GaAs5 (Cc)

The starting structure is that of As (Cmce), with 1/6 of the As replaced by Ga in one ordered arrangement.

How was it computed?
rev-vdW-DF2: plane-wave DFT (VASP), gave the structure
HSE06+D3(BJ): hybrid DFT (VASP), at the rev-vdW-DF2 geometry
r2SCAN+D3(BJ): meta-GGA DFT (GPAW), relaxed for itself
r2SCAN-L: meta-GGA DFT (VASP), at the rev-vdW-DF2 geometry

Computing times, on virtual CPUs of a shared AMD EPYC server
Method | k-points | One run
rev-vdW-DF2 (VASP) | 4×4×6 | not given
r2SCAN+D3(BJ) (GPAW) | 4×4×6 | 3 min on 6 CPUs
r2SCAN-L (VASP) | 4×4×6 | not given
HSE12s (VASP) | 3×3×3 | not given
HSE06+D3(BJ) (VASP) | 3×3×3 | not given
One run is the wall time to compute the 12-atom cell from scratch, at fixed geometry with those k-points, plus any analysis of its bands, orbitals and charges, which differs between methods.

A machine-learned potential finds that this structure, once disturbed, distorts and gains at least 75 meV per atom. r2SCAN-L is an orbital-free form of r2SCAN, which takes the density's Laplacian in place of the kinetic energy density. r2SCAN-L typically makes a semiconductor's gap 0.8 eV too narrow.

What does the calculation predict?
Property | Method and value
Band gap (eV) | rev-vdW-DF2 gives 0.25, HSE06+D3(BJ) gives 0.71, r2SCAN+D3(BJ) gives 0.69, r2SCAN-L gives 0.45
Formation energy (eV/atom) | rev-vdW-DF2 gives 0.060, r2SCAN+D3(BJ) gives 0.030
Volume per atom (Å³) | rev-vdW-DF2 gives 23.65, r2SCAN+D3(BJ) gives 24.13

Local-orbital optB88-vdW in the program SIESTA disagrees on the volume per atom, giving 25.90 Å³.

What is known of its stability?
In rev-vdW-DF2 it is unstable against its elements.

Where are the atoms?
{"space_group": "Cc (No. 9)", "abc_angstrom": [9.674, 11.275, 5.788], "angles": [90, 115.96, 90], "sites": [["Ga", "4a", 0.4569, 0.4367, 0.0484], ["As", "4a", 0.1438, 0.3968, 0.3389], ["As", "4a", 0.3513, 0.1081, 0.6406], ["As", "4a", 0.0415, 0.1374, 0.9891], ["As", "4a", 0.3259, 0.1101, 0.1868], ["As", "4a", 0.1805, 0.6178, 0.2961]]}